Relaxed structures from a DFT study of Ti on Ce's site in CeO2 (Fm-3m)

They can include metastable forms and reference structures, such as a clean host or a free molecule. Learned potentials proposed many of the starting structures, and made any amorphous part.

A periodic cell (Ce38O78Ti, charge +4), relaxed in r2SCAN:
117
Lattice="-8.1565 5.4377 8.1565 -8.1565 -8.1565 5.4377 8.1565 5.4377 8.1565" pbc="T T T"
O -1.292 -1.338 1.268
Ce -2.766 -0.053 2.74
O -1.375 1.362 3.886
O -4.075 -4.083 4.117
O -4.088 -1.373 4.066
O -1.392 -1.365 4.078
O -4.088 1.322 4.076
O 1.338 1.374 4.132
Ce -5.447 -0.017 5.436
Ce -0.01 0.008 5.427
Ce -2.7 2.698 5.392
Ce 2.713 2.704 5.45
Ce -2.716 -2.729 5.457
Ce -5.399 -5.386 5.551
O -1.362 1.353 6.7
O -4.069 4.043 6.745
O -4.091 -4.082 6.825
O -6.814 -4.006 6.787
O -4.082 -1.361 6.788
O -6.816 -1.329 6.787
O -4.071 1.339 6.801
O -6.795 1.396 6.782
O 1.354 1.355 6.801
O -6.828 4.144 6.844
O -1.356 4.082 6.779
O 1.377 4.093 6.788
O 4.115 4.08 6.793
O -6.649 -6.667 6.927
O -1.362 -1.367 6.871
Ce -2.739 -0.003 8.139
Ce -5.401 2.681 8.142
Ce 0.001 2.758 8.101
Ti -8.121 4.752 8.098
Ce -2.738 5.424 8.149
Ce -8.067 -5.381 8.178
Ce -5.454 -2.678 8.154
Ce -8.166 0.006 8.152
O -1.358 1.386 9.443
O -6.897 4.09 9.398
O -9.483 -4.065 9.512
O -6.778 -4.064 9.507
O -4.07 -4.07 9.529
O -4.099 -1.379 9.502
O -9.52 -1.339 9.514
O -6.81 -1.339 9.513
O -4.074 1.344 9.514
O -9.542 1.371 9.53
O -6.792 1.374 9.52
O 1.345 1.382 9.486
O -4.127 4.068 9.492
O -1.392 4.084 9.493
O 1.37 4.084 9.498
O 4.099 4.065 9.522
O -1.388 -1.354 9.71
Ce -0.012 0.144 10.741
Ce -2.808 -2.792 10.803
Ce -2.756 2.746 10.848
Ce -0.005 5.402 10.845
Ce -8.165 -2.704 10.869
Ce -10.903 0.002 10.886
Ce -5.46 0.008 10.864
Ce -8.178 2.69 10.896
Ce 2.716 2.703 10.885
Ce -5.45 5.485 10.869
O -12.508 -1.385 12.231
O -9.601 -1.361 12.229
O -6.768 -1.355 12.233
O -3.926 -1.328 12.213
O -1.421 1.214 12.185
O 1.353 1.21 12.206
O -9.532 1.353 12.246
O -6.833 1.366 12.238
O -4.148 1.419 12.238
O -1.379 4.007 12.219
O 1.346 4.002 12.228
O -6.829 4.094 12.212
O -4.101 4.106 12.213
O -4.093 6.81 12.232
O -1.36 6.757 12.223
O 1.345 6.753 12.217
O 0.158 -1.556 12.75
O -1.182 -1.703 13.331
Ce -5.427 -2.718 13.594
Ce -8.168 0.002 13.605
Ce -2.89 0.184 13.625
Ce -0.021 2.713 13.587
Ce -5.501 2.768 13.596
Ce -2.739 5.423 13.585
Ce -0.003 8.089 13.554
O -1.274 -1.303 14.714
O -12.162 -1.363 14.944
O -9.485 -1.371 14.943
O -6.77 -1.369 14.939
O -4.142 1.405 14.948
O -1.405 1.382 14.944
O -4.096 4.1 14.943
O -1.36 4.08 14.938
O -1.373 6.793 14.944
O -4.044 -1.335 14.959
O -9.521 1.36 14.979
O -6.837 1.366 14.972
O -6.822 4.082 15.009
O -4.089 6.797 14.973
O -1.24 9.484 15.006
Ce -10.858 -0.029 16.307
Ce -5.463 -0.033 16.302
Ce -8.166 2.7 16.344
Ce -2.694 2.75 16.307
Ce -5.433 5.436 16.308
Ce -2.733 8.114 16.318
O -4.061 1.33 17.642
O -9.525 1.338 17.693
O -6.786 1.321 17.676
O -4.065 4.045 17.661
O -4.097 6.776 17.691
O -6.792 4.079 17.857
Ce -5.352 2.623 18.942

A periodic cell (Ce38O78Ti, charge +1, atomic moments summing to 0.9 μB), relaxed in r2SCAN:
117
Lattice="-8.1565 5.4377 8.1565 -8.1565 -8.1565 5.4377 8.1565 5.4377 8.1565" pbc="T T T"
O -1.541 -1.536 1.544
Ce -2.748 -0.081 2.728
O -1.35 1.352 3.871
O -4.086 -4.087 4.11
O -4.079 -1.382 4.076
O -4.079 1.334 4.088
O -1.359 -1.355 4.171
O 1.36 1.367 4.16
Ce -5.438 -0.006 5.445
Ce 0.005 -0.001 5.435
Ce -2.708 2.71 5.409
Ce -5.432 -5.446 5.489
Ce -2.72 -2.731 5.467
Ce 2.74 2.723 5.463
O -1.361 1.358 6.718
O -6.747 4.037 6.739
O -4.08 -4.086 6.832
O -6.801 -4.004 6.793
O -4.075 -1.357 6.803
O -6.802 -1.338 6.803
O -6.799 1.352 6.802
O -4.082 1.367 6.797
O 1.358 1.358 6.837
O -4.046 4.075 6.783
O -1.334 4.076 6.802
O 1.406 4.081 6.802
O 4.175 4.079 6.812
O -1.352 -1.36 6.857
O -6.625 -6.627 6.971
Ce -5.443 2.728 8.133
Ce -8.076 -5.409 8.162
Ce -5.425 -2.697 8.172
Ce -8.16 0 8.161
Ce -2.721 0.008 8.16
Ce 0.001 2.717 8.157
Ce -2.718 5.435 8.157
Ce 2.721 5.44 8.162
O -7.027 4.303 9.281
O -9.494 -4.085 9.528
O -6.779 -4.066 9.514
O -4.065 -4.058 9.544
O -9.516 -1.388 9.519
O -6.796 -1.321 9.522
O -4.069 -1.347 9.527
O -9.509 1.29 9.516
O -6.794 1.45 9.525
O -4.079 1.365 9.507
O -1.358 1.355 9.493
O 1.352 1.356 9.537
O -4.176 4.077 9.518
O -1.411 4.076 9.52
O 1.312 4.077 9.517
O 3.993 4.075 9.515
O -1.358 -1.361 9.568
Ce -8.159 -2.715 10.883
Ce -2.722 -2.708 10.899
Ce -10.889 -0.016 10.891
Ce -5.454 0.024 10.872
Ce -0.014 0 10.893
Ce -8.205 2.725 10.879
Ce -2.74 2.737 10.867
Ce 2.7 2.692 10.888
Ce -0.002 5.432 10.879
Ce -5.446 5.486 10.875
O -12.304 -1.363 12.235
O -9.549 -1.361 12.241
O -6.822 -1.358 12.242
O -4.115 -1.345 12.234
O -1.425 -1.299 12.248
O 1.348 1.265 12.242
O -9.527 1.362 12.248
O -6.809 1.362 12.244
O -4.09 1.374 12.227
O -1.375 1.388 12.219
O 1.355 4.036 12.241
O -6.799 4.083 12.155
O -4.078 4.098 12.24
O -1.362 4.087 12.24
O -4.079 6.815 12.245
O -1.355 6.794 12.238
O 1.361 6.785 12.24
Ce -8.15 0.003 13.604
Ce -2.749 0.03 13.563
Ce -5.447 2.731 13.59
Ce -0.007 2.717 13.596
Ce -2.723 5.44 13.6
Ce 0.021 8.147 13.6
O -1.034 -1.68 14.412
O -4.09 1.369 14.938
O -6.799 4.079 14.947
O -12.157 -1.37 14.955
O -9.467 -1.361 14.959
O -6.734 -1.361 14.958
O -3.957 -1.351 14.964
O -1.369 1.255 14.961
O -9.512 1.36 14.995
O -6.801 1.363 14.958
O -4.078 4.08 14.959
O -1.36 4.056 14.957
O -4.083 6.793 14.976
O -1.367 6.841 14.954
O -1.132 9.659 15.147
Ti 0.178 10.697 16.092
Ce -10.859 0.001 16.34
Ce -5.421 -0.008 16.308
Ce -8.151 2.718 16.333
Ce -2.714 2.708 16.317
Ce -5.436 5.435 16.325
Ce -2.709 8.148 16.366
O -4.066 1.34 17.664
O -6.787 1.353 17.653
O -6.792 4.085 17.735
O -4.073 4.059 17.671
O -4.078 6.789 17.698
O -9.514 1.356 17.756
Ce -5.432 2.697 19.035
O -6.95 3.856 20.569

A periodic cell (Ce38O78Ti, charge +3, atomic moments summing to 0.9 μB), relaxed in r2SCAN:
117
Lattice="-8.1565 5.4377 8.1565 -8.1565 -8.1565 5.4377 8.1565 5.4377 8.1565" pbc="T T T"
O -1.431 -1.46 1.414
Ce -2.748 -0.01 2.752
O 1.368 1.365 3.831
O -1.37 1.39 4.049
O -4.021 -4.027 4.075
O -4.067 -1.343 4.078
O -1.333 -1.338 4.088
O -4.077 1.345 4.079
Ce -5.266 -5.267 5.416
Ce -5.442 -0.009 5.436
Ce 0.006 0.001 5.431
Ce -2.716 2.71 5.45
Ce 2.737 2.735 5.426
Ce -2.668 -2.673 5.461
O -7.037 -7.052 5.581
O -9.277 -7.075 6.699
O 1.356 1.36 6.687
O -6.758 -4.23 6.816
O -4.018 -4.023 6.801
O -6.795 -1.425 6.802
O -4.075 -1.335 6.806
O -1.339 -1.342 6.779
O -6.809 1.334 6.816
O -4.1 1.386 6.791
O -1.362 1.362 6.777
O -6.761 4.068 6.77
O -4.056 4.092 6.801
O -1.354 4.094 6.801
O 1.386 4.079 6.799
O 4.117 4.056 6.781
Ce -2.744 0.015 8.143
Ce -5.472 2.739 8.123
Ce -0.007 2.743 8.127
Ce -8.213 -5.368 8.217
Ce -5.426 -2.704 8.184
Ce -8.161 -0.007 8.169
Ce 2.725 5.429 8.152
Ti -8.509 5.033 8.45
O -9.511 -4.073 9.512
O -6.815 -4.058 9.532
O -4.08 -4.078 9.512
O -9.511 -1.369 9.518
O -4.075 -1.356 9.532
O -6.79 -1.322 9.519
O -1.363 -1.338 9.47
O -9.527 1.321 9.536
O -6.807 1.443 9.535
O -4.095 1.376 9.501
O -1.383 1.378 9.506
O 1.323 1.366 9.453
O -4.161 4.089 9.529
O -1.403 4.095 9.508
O 1.334 4.082 9.512
O 4.048 4.062 9.516
O -7.044 4.284 9.466
Ce -0.09 0.055 10.812
Ce -8.151 -2.696 10.899
Ce -2.697 -2.674 10.902
Ce -10.859 -0.016 10.863
Ce -5.43 0.016 10.876
Ce -8.151 2.676 10.929
Ce -2.728 2.725 10.868
Ce 2.701 2.734 10.852
Ce -5.369 5.374 10.949
Ce -0.01 5.44 10.887
O -1.38 -1.277 12.148
O -9.532 -1.354 12.249
O -6.801 -1.36 12.247
O -4.082 -1.371 12.246
O -12.264 -1.329 12.231
O -4.053 1.342 12.231
O 1.393 1.333 12.207
O -1.345 1.4 12.224
O -4.062 4.073 12.237
O -1.347 4.088 12.24
O 1.359 4.06 12.235
O -1.345 6.813 12.248
O -6.782 1.348 12.253
O -9.483 1.369 12.269
O -6.758 4.06 12.254
O -4.062 6.776 12.264
O 1.364 6.793 12.252
Ce -2.689 -0.032 13.54
Ce -10.89 -2.704 13.598
Ce -8.15 -0.001 13.62
Ce -5.42 2.689 13.627
Ce 0.014 2.706 13.582
Ce -2.692 5.434 13.611
Ce 0.039 8.168 13.624
O -4.061 1.344 14.943
O -6.782 -1.366 14.961
O -3.988 -1.37 14.959
O -12.387 -1.323 14.987
O -9.572 -1.348 14.969
O -1.348 1.276 14.954
O -9.487 1.37 15.021
O -6.782 1.356 14.963
O -6.797 4.077 15.014
O -4.072 4.07 14.956
O -1.344 4.053 14.952
O -4.096 6.781 14.969
O -1.372 6.821 14.966
O -1.275 9.611 15.192
Ce -5.425 -0.021 16.301
Ce -8.149 2.719 16.344
Ce -2.723 2.718 16.299
Ce -5.447 5.421 16.321
Ce -2.777 8.098 16.315
Ce -10.858 0.012 16.361
O -6.773 1.347 17.657
O -4.07 1.336 17.674
O -4.072 4.038 17.658
O -4.107 6.766 17.678
O -9.508 1.371 17.784
O -6.794 4.078 17.832
Ce -5.392 2.63 18.989
O -6.799 4.082 20.606

A periodic cell (Ce19O40Ti), relaxed in r2SCAN:
60
Lattice="-2.7188 5.4377 8.1565 8.1565 5.4377 2.7188 -8.1565 5.4377 -2.7188" pbc="T T T"
O -6.937 6.616 -1.6
O -4.124 6.814 -1.335
Ce -5.432 5.387 -0.009
Ce 0.014 5.431 0.013
Ce -2.68 8.174 0.031
Ce -2.681 2.693 0.058
O -4.068 4.056 1.348
O -6.786 6.805 1.268
O 1.361 3.985 1.379
O -1.348 4.106 1.382
O 4.061 4.104 1.378
O 1.409 6.717 1.354
O -4.066 6.773 1.409
O -1.325 6.785 1.355
O -4.098 9.498 1.365
O -1.392 9.473 1.405
O 1.476 9.39 1.468
Ce -0.048 2.689 2.717
Ce 2.729 5.419 2.731
Ce -2.708 5.454 2.728
Ce -5.441 8.141 2.719
Ce 0.001 8.188 2.688
Ce -2.68 10.867 2.694
O -1.348 4.067 4.135
O 1.354 4.082 4.088
O -1.363 6.801 4.075
O 1.355 6.795 4.08
O 4.054 6.776 4.075
O -6.845 9.496 4.073
O -4.093 9.524 4.079
O -1.35 9.526 4.109
O 1.367 9.54 4.131
O -1.348 12.228 4.13
O -4.078 12.252 4.094
O -4.081 6.816 4.153
O 6.718 6.873 4.177
O -9.652 9.776 4.241
Ce 0.033 5.441 5.409
Ce 2.724 8.148 5.437
Ce -2.711 8.193 5.404
Ce -5.44 10.871 5.447
Ce 0.014 10.9 5.451
Ce -2.759 13.598 5.468
O 1.367 6.786 6.805
O -1.32 6.854 6.769
O -4.053 9.433 6.796
O -6.748 9.529 6.799
O 1.383 9.496 6.839
O 4.096 9.536 6.769
O -1.334 9.566 6.813
O -4.078 12.155 6.805
O 1.367 12.216 6.776
O -1.356 12.344 6.825
O -3.821 6.629 6.954
Ti -2.396 5.745 7.851
Ce 0.042 8.182 8.188
Ce 2.75 10.833 8.181
Ce 0.017 13.597 8.21
O 3.994 9.4 9.438
O 1.466 12.255 9.514

A periodic cell (Ce19O40Ti), relaxed in r2SCAN:
60
Lattice="-2.7188 5.4377 8.1565 8.1565 5.4377 2.7188 -8.1565 5.4377 -2.7188" pbc="T T T"
O -6.897 6.607 -1.572
O -4.108 6.802 -1.331
Ce -5.424 5.368 0.005
Ce 0.016 5.412 0.018
Ce -2.683 8.155 0.036
Ce -2.68 2.669 0.051
O -6.786 6.792 1.285
O -4.065 4.036 1.352
O 1.355 3.968 1.386
O -1.356 4.063 1.399
O 4.045 4.095 1.386
O 1.404 6.7 1.357
O -4.066 6.76 1.415
O -1.327 6.753 1.369
O -1.383 9.444 1.408
O -4.095 9.487 1.37
O 1.484 9.368 1.499
Ce -0.038 2.671 2.726
Ce -2.712 5.431 2.739
Ce 2.726 5.404 2.744
Ce -5.442 8.137 2.724
Ce 0.005 8.17 2.702
Ce -2.673 10.847 2.689
O 1.352 4.069 4.097
O -4.081 6.808 4.147
O -1.363 6.787 4.09
O 1.361 6.783 4.089
O 4.081 6.765 4.088
O 6.786 6.806 4.118
O -6.863 9.484 4.08
O -4.095 9.512 4.083
O -1.352 9.513 4.109
O -4.082 12.241 4.103
O -1.356 12.215 4.107
O -1.348 4.052 4.161
O 1.364 9.526 4.15
O -9.694 9.795 4.285
Ce 0.02 5.43 5.427
Ce 2.727 8.135 5.447
Ce -2.714 8.184 5.411
Ce -5.435 10.859 5.449
Ce 0.011 10.887 5.453
Ce -2.77 13.587 5.472
O 1.359 6.768 6.809
O -1.337 6.869 6.792
O -4.051 9.414 6.807
O -6.741 9.519 6.799
O 1.386 9.486 6.845
O 4.097 9.525 6.768
O -1.331 9.573 6.815
O -4.071 12.134 6.817
O 1.366 12.204 6.784
O -1.354 12.352 6.819
O -3.838 6.615 6.926
Ti -2.422 5.771 7.891
Ce 0.044 8.172 8.187
Ce 2.748 10.82 8.184
Ce 0.012 13.59 8.223
O 3.964 9.368 9.428
O 1.457 12.24 9.519

A periodic cell (Ce19O40Ti), relaxed in r2SCAN:
60
Lattice="-2.7188 5.4377 8.1565 8.1565 5.4377 2.7188 -8.1565 5.4377 -2.7188" pbc="T T T"
O -4.085 4.085 -1.356
O -4.09 6.793 -1.356
O -6.815 6.812 -1.344
Ce -2.75 2.737 0.003
Ce -5.486 5.437 -0.033
Ce -2.744 8.146 0.003
O -1.301 9.637 1.242
O 1.348 6.782 1.35
O -4.089 4.075 1.376
O -1.374 4.053 1.355
O 1.349 4.086 1.35
O 4.087 4.071 1.364
O -6.81 6.797 1.367
O -4.087 6.804 1.377
O -1.373 6.827 1.355
O 4.086 6.806 1.364
O -4.059 9.514 1.37
O 1.357 9.487 1.383
Ce 0.035 2.702 2.698
Ce -2.733 5.439 2.726
Ce 2.71 5.438 2.723
Ti 7.693 5.455 2.719
Ce -5.449 8.158 2.731
Ce 0.036 8.176 2.696
Ce -2.736 10.876 2.736
O 6.848 6.686 3.961
O -9.518 9.486 4.044
O -1.366 9.511 4.036
O -1.367 12.242 4.036
O -1.371 4.081 4.059
O 1.366 4.071 4.069
O -4.096 6.797 4.129
O -1.369 6.796 4.062
O 1.367 6.805 4.069
O 4.096 6.802 4.09
O -6.802 9.52 4.081
O -4.078 9.518 4.082
O 1.346 9.518 4.089
O -4.081 12.232 4.082
Ce -2.688 8.13 5.449
Ce -5.446 10.876 5.432
Ce -0.007 10.875 5.434
Ce -0.045 5.436 5.463
Ce 2.706 8.155 5.45
Ce -2.687 13.622 5.451
O -1.379 6.81 6.773
O 1.347 6.793 6.8
O -4.094 9.486 6.796
O -1.381 9.519 6.781
O 1.342 9.516 6.799
O 4.059 9.517 6.848
O -1.382 12.224 6.781
O 1.344 12.232 6.796
O -4.095 12.27 6.798
O -4.033 6.686 6.919
Ce -2.731 10.875 8.149
Ce -0.053 8.109 8.152
Ce 2.682 10.874 8.153
Ce -0.049 13.637 8.151
O 4.132 9.638 9.637

A periodic cell (Ce19O40Ti, charge +4), relaxed in r2SCAN:
60
Lattice="-2.7188 5.4377 8.1565 8.1565 5.4377 2.7188 -8.1565 5.4377 -2.7188" pbc="T T T"
O -4.117 4.104 -1.339
O -4.303 6.839 -1.316
Ce -2.752 2.781 -0.106
Ce -0.004 5.445 0.017
Ce -2.766 8.131 0.043
Ce -5.391 5.38 0.087
Ti -0.053 10.164 0.122
O -0.267 1.182 0.88
O -6.806 6.819 1.195
O 4.006 6.838 1.345
O 1.241 9.444 1.346
O 1.417 3.95 1.419
O -1.364 3.986 1.4
O -4.104 4.075 1.386
O -4.087 6.744 1.37
O 1.321 6.73 1.357
O -4.113 9.482 1.395
O -1.367 9.55 1.365
O -1.376 6.79 1.458
Ce 2.753 5.477 2.73
Ce -5.458 8.148 2.716
Ce 0.001 2.866 2.834
Ce -2.711 5.439 2.768
Ce -0.004 8.09 2.808
Ce -2.82 10.799 2.815
O -1.392 12.26 3.874
O -4.049 6.81 4.039
O 1.334 4.126 4.139
O 1.484 6.802 4.095
O 4.381 6.776 4.07
O -4.15 9.52 4.114
O -1.428 9.509 4.102
O 1.343 9.519 4.077
O -6.872 9.552 4.103
O -4.123 12.214 4.108
O -1.318 4.097 4.157
O -9.628 9.607 4.204
O -1.301 6.814 4.294
Ce -2.815 8.231 5.45
Ce -0.029 10.899 5.4
Ce 0.039 5.425 5.485
Ce 2.743 8.168 5.462
Ce -5.512 10.934 5.469
Ce -2.753 13.604 5.454
O -4.262 6.997 6.628
O -1.405 12.275 6.729
O 1.338 12.286 6.742
O 1.312 6.873 6.811
O -4.102 9.616 6.822
O -1.324 9.582 6.812
O 1.403 9.605 6.788
O -4.178 12.28 6.849
O 4.094 9.514 6.858
O -1.381 6.957 7.174
Ce -0.032 13.57 8.146
Ce 0.162 8.397 8.157
Ce 2.763 10.976 8.165
O -1.657 6.424 8.422
O 1.455 9.596 9.524
O 4.165 9.557 9.672

A periodic cell (Ce19O40Ti, charge +4), relaxed in r2SCAN:
60
Lattice="-2.7188 5.4377 8.1565 8.1565 5.4377 2.7188 -8.1565 5.4377 -2.7188" pbc="T T T"
O -4.125 4.105 -1.333
O -4.28 6.846 -1.325
Ce -2.752 2.78 -0.091
Ce -0.015 5.448 0.022
Ce -2.774 8.13 0.045
Ce -5.394 5.378 0.088
Ti -0.06 10.193 0.097
O -0.207 1.166 0.874
O -6.803 6.825 1.184
O -1.347 9.545 1.345
O 1.22 9.468 1.34
O -1.371 3.979 1.41
O 1.407 3.966 1.402
O -4.1 4.077 1.375
O -4.089 6.75 1.377
O 1.33 6.735 1.361
O 4.009 6.844 1.352
O -4.103 9.482 1.396
O -1.378 6.78 1.465
Ce 2.759 5.463 2.733
Ce -5.459 8.15 2.721
Ce -0.01 2.878 2.845
Ce -2.722 5.442 2.772
Ce -0.007 8.104 2.808
Ce -2.814 10.803 2.817
O -1.397 12.263 3.899
O -4.052 6.823 4.044
O 1.346 4.125 4.129
O 1.469 6.805 4.091
O 4.348 6.781 4.082
O -4.15 9.524 4.119
O -1.422 9.518 4.089
O 1.342 9.516 4.089
O -6.855 9.554 4.107
O -4.128 12.223 4.116
O -1.34 4.108 4.168
O -9.61 9.56 4.205
O -1.31 6.819 4.294
Ce -0.028 10.902 5.392
Ce 0.035 5.433 5.495
Ce -2.817 8.224 5.462
Ce 2.751 8.172 5.459
Ce -5.51 10.932 5.468
Ce -2.755 13.598 5.453
O -4.223 6.952 6.69
O -1.403 12.269 6.735
O 1.336 12.277 6.738
O 1.312 6.877 6.807
O -4.099 9.612 6.826
O -1.332 9.587 6.798
O 1.408 9.604 6.774
O -4.176 12.281 6.849
O 4.1 9.522 6.858
O -1.473 6.885 7.089
Ce 0.147 8.385 8.126
Ce -0.029 13.574 8.142
Ce 2.756 10.971 8.167
O -1.576 6.48 8.468
O 1.443 9.588 9.524
O 4.159 9.548 9.662

A periodic cell (Ce38O78Ti, charge +4), relaxed in r2SCAN:
117
Lattice="-8.1565 5.4377 8.1565 -8.1565 -8.1565 5.4377 8.1565 5.4377 8.1565" pbc="T T T"
O -1.324 -1.31 1.324
Ce -2.798 -0.087 2.804
O -1.36 1.376 3.88
O 1.399 1.374 3.864
O -4.018 -4.04 4.073
O -4.075 -1.364 4.096
O -1.347 -1.368 4.076
O -4.084 1.326 4.09
Ce -5.266 -5.262 5.401
Ce -5.447 -0.018 5.449
Ce 0.02 -0.001 5.414
Ce -2.716 2.709 5.433
Ce 2.756 2.722 5.44
Ce -2.655 -2.698 5.476
O -6.981 -7.144 5.699
O -8.322 -6.998 6.277
O -1.346 1.359 6.704
O 1.367 1.354 6.697
O -6.741 -4.22 6.817
O -4.01 -4.038 6.799
O -6.786 -1.421 6.807
O -4.061 -1.346 6.813
O -1.323 -1.348 6.771
O -6.788 1.335 6.809
O -4.071 1.369 6.794
O -4.094 4.075 6.787
O -1.369 4.084 6.809
O 1.393 4.078 6.808
O 4.129 4.065 6.802
O -6.864 4.082 6.914
Ce -2.717 0 8.132
Ce 0.006 2.735 8.121
Ce 2.741 5.423 8.15
Ce -5.401 -2.7 8.187
Ce -8.152 -0.021 8.172
Ce -5.417 2.674 8.161
Ti -8.189 4.741 8.231
Ce -8.142 -5.289 8.275
O -9.496 -4.051 9.543
O -4.066 -4.088 9.518
O -6.784 -1.352 9.524
O -4.062 -1.36 9.525
O -1.339 -1.351 9.455
O -9.507 -1.344 9.52
O -9.522 1.38 9.542
O -6.8 1.355 9.537
O -4.081 1.366 9.5
O -1.372 1.37 9.482
O 1.329 1.358 9.458
O 4.073 4.042 9.539
O -6.908 4.054 9.491
O -4.107 4.087 9.529
O -1.374 4.09 9.506
O 1.352 4.076 9.51
O -6.791 -4.049 9.551
Ce -0.089 0.045 10.833
Ce 2.692 2.718 10.849
Ce -8.15 -2.683 10.923
Ce -2.702 -2.678 10.887
Ce -10.855 -0.014 10.863
Ce -5.445 -0.003 10.871
Ce -8.146 2.661 10.933
Ce -2.705 2.739 10.85
Ce 0.008 5.427 10.884
Ce -5.342 5.368 10.96
O -1.504 -1.237 12.099
O -4.145 -1.358 12.244
O -12.272 -1.332 12.227
O -4.059 1.363 12.217
O -1.34 1.419 12.213
O 1.403 1.364 12.206
O -4.064 4.072 12.237
O -1.342 4.087 12.239
O 1.357 4.066 12.239
O -1.338 6.8 12.247
O 1.367 6.787 12.239
O -9.541 -1.362 12.256
O -6.825 -1.361 12.257
O -9.479 1.349 12.272
O -6.782 1.357 12.268
O -6.766 4.077 12.263
O -4.046 6.764 12.262
O 1.269 -1.313 12.473
Ce -2.752 0.049 13.475
Ce -10.883 -2.713 13.595
Ce -8.141 -0.004 13.628
Ce -5.434 2.704 13.637
Ce 0.022 2.706 13.582
Ce -2.686 5.421 13.615
Ce 0.02 8.122 13.586
O -4.079 1.35 14.93
O -9.545 -1.358 14.968
O -6.707 -1.367 14.963
O -3.803 -1.384 14.955
O -12.387 -1.332 14.981
O -1.351 1.222 14.966
O -9.479 1.363 15.011
O -6.779 1.352 14.997
O -1.337 4.015 14.954
O -6.79 4.077 15.018
O -4.065 4.069 14.962
O -4.079 6.79 14.972
O -1.359 6.775 14.97
O -1.257 9.512 15.088
Ce -5.407 -0.015 16.319
Ce -2.72 2.714 16.304
Ce -5.436 5.423 16.325
Ce -2.756 8.105 16.319
Ce -10.85 0.003 16.354
Ce -8.137 2.708 16.352
O -6.747 1.338 17.721
O -4.055 1.334 17.669
O -9.496 1.356 17.745
O -4.069 4.03 17.667
O -4.097 6.759 17.675
O -6.779 4.074 17.861
Ce -5.39 2.667 19.017

A periodic cell (Ce38O78Ti, charge +3, atomic moments summing to 0.9 μB), relaxed in r2SCAN:
117
Lattice="-8.1565 5.4377 8.1565 -8.1565 -8.1565 5.4377 8.1565 5.4377 8.1565" pbc="T T T"
O -1.301 -1.304 1.325
Ce -2.761 -0.078 2.768
O -1.371 1.363 3.923
O -4.102 -4.099 4.102
O -4.09 -1.387 4.075
O -1.394 -1.367 4.111
O -4.091 1.325 4.089
O 1.35 1.38 4.144
Ce -5.451 -0.027 5.446
Ce -0.013 0.01 5.433
Ce -2.717 2.711 5.41
Ce -5.481 -5.482 5.492
Ce -2.737 -2.76 5.46
Ce 2.727 2.703 5.465
O -1.358 1.352 6.724
O -4.109 -4.118 6.811
O -6.822 -4.047 6.796
O -6.816 -1.372 6.793
O -4.082 -1.378 6.792
O -6.792 1.315 6.783
O -4.061 1.333 6.809
O 1.36 1.36 6.82
O -6.767 3.961 6.772
O -4.07 4.058 6.774
O -1.35 4.076 6.794
O 1.392 4.094 6.803
O 4.146 4.084 6.804
O -6.776 -6.712 6.912
O -1.363 -1.372 6.892
Ti -7.871 4.985 7.919
Ce -5.444 -2.703 8.144
Ce -5.384 2.659 8.146
Ce 0.007 2.733 8.133
Ce -2.728 5.418 8.146
Ce -8.074 -5.377 8.217
Ce -8.159 0.005 8.151
Ce -2.717 -0.012 8.159
Ce 2.734 5.444 8.168
O -6.846 4.166 9.304
O -9.496 -4.06 9.529
O -6.784 -4.061 9.522
O -4.079 -4.082 9.528
O -4.086 -1.39 9.499
O -9.52 -1.338 9.518
O -6.804 -1.332 9.516
O -4.053 1.322 9.521
O -1.329 1.349 9.47
O -9.516 1.386 9.515
O -6.779 1.397 9.519
O 1.365 1.359 9.527
O -4.099 4.042 9.512
O -1.37 4.066 9.507
O 1.375 4.078 9.509
O 4.095 4.08 9.531
O -1.36 -1.379 9.747
Ce -2.789 -2.794 10.81
Ce 0.055 0.047 10.814
Ce -8.159 -2.7 10.885
Ce -10.897 0.007 10.889
Ce -5.457 0.007 10.863
Ce -8.191 2.733 10.852
Ce -2.732 2.727 10.852
Ce 2.719 2.694 10.885
Ce -0.002 5.403 10.854
Ce -5.457 5.473 10.859
O -12.354 -1.378 12.226
O -9.544 -1.361 12.233
O -6.752 -1.351 12.237
O -3.932 -1.326 12.214
O -1.406 1.193 12.199
O 1.342 1.25 12.229
O -9.543 1.361 12.232
O -6.838 1.375 12.229
O -4.146 1.417 12.236
O -1.377 3.996 12.229
O 1.345 4.019 12.236
O -6.832 4.103 12.157
O -4.101 4.105 12.225
O -1.365 6.742 12.22
O -4.093 6.805 12.228
O 1.344 6.77 12.222
O -1.141 -1.627 13.465
Ce -0.008 8.096 13.549
Ce -8.165 0.007 13.594
Ce -2.893 0.176 13.618
Ce -0.02 2.703 13.6
Ce -5.503 2.771 13.579
Ce -2.741 5.43 13.587
O -1.363 -1.323 14.748
O -12.23 -1.392 14.938
O -9.51 -1.377 14.943
O -6.777 -1.368 14.946
O -6.822 4.086 14.936
O -4.093 4.103 14.95
O -1.365 4.097 14.949
O -1.361 6.865 14.945
O -4.049 -1.331 14.966
O -9.531 1.349 14.961
O -6.836 1.366 14.965
O -4.146 1.413 14.956
O -1.405 1.363 14.957
O -4.069 6.81 14.966
O -1.151 9.685 14.994
Ce -10.88 -0.034 16.296
Ce -5.459 -0.015 16.319
Ce -8.159 2.697 16.326
Ce -2.716 2.751 16.329
Ce -5.418 5.449 16.303
Ce -2.678 8.182 16.345
O -9.544 1.315 17.676
O -6.809 1.348 17.671
O -4.084 1.35 17.667
O -6.781 4.091 17.701
O -4.075 4.07 17.673
O -4.068 6.807 17.683
Ce -5.431 2.693 19.014
O -7.094 3.77 20.518
